Relaxed structures: GeSnSTe

In GeSnSTe, one S atom in 7 was replaced by N or P. All runs used one cell of 28 atoms, in which the atoms and the lattice relaxed.

GeSnSTe (R3m), relaxed in PBE (VASP):
{"group": "R3m", "cell": {"a": 4.168, "c": 21.964}, "sites": [["Ge", "3a", 0, 0, 0.7519], ["S", "3a", 0, 0, 0.9938], ["Sn", "3a", 0, 0, 0.267], ["Te", "3a", 0, 0, 0.4873]]}

N substituting for S in GeSnSTe (R3m), 1 in 7, relaxed in PBE (VASP):
{"group": "R3", "cell": {"a": 10.899, "c": 21.677}, "sites": [["Ge", "3a", 0, 0, 0.2553], ["Ge", "9b", 0.0441, 0.2342, 0.9141], ["Ge", "9b", 0.1423, 0.7136, 0.2507], ["N", "3a", 0, 0, 0.0292], ["S", "9b", 0.04, 0.2358, 0.6692], ["S", "9b", 0.1499, 0.719, 0.0031], ["Sn", "3a", 0, 0, 0.7317], ["Sn", "9b", 0.0549, 0.2391, 0.3993], ["Sn", "9b", 0.1703, 0.7091, 0.7303], ["Te", "3a", 0, 0, 0.5133], ["Te", "9b", 0.0467, 0.239, 0.1805], ["Te", "9b", 0.1398, 0.7117, 0.5096]]}

P substituting for S in GeSnSTe (R3m), 1 in 7, relaxed in PBE (VASP):
{"group": "R3", "cell": {"a": 10.968, "c": 21.614}, "sites": [["Ge", "3a", 0, 0, 0.753], ["Ge", "9b", 0.0501, 0.8093, 0.4175], ["Ge", "9b", 0.1511, 0.4403, 0.7472], ["P", "3a", 0, 0, 0.0033], ["S", "9b", 0.049, 0.8104, 0.6617], ["S", "9b", 0.1418, 0.4283, 0.9943], ["Sn", "3a", 0, 0, 0.2653], ["Sn", "9b", 0.0436, 0.8145, 0.9345], ["Sn", "9b", 0.1421, 0.4279, 0.2657], ["Te", "3a", 0, 0, 0.4871], ["Te", "9b", 0.0475, 0.8104, 0.154], ["Te", "9b", 0.1416, 0.4279, 0.4888]]}
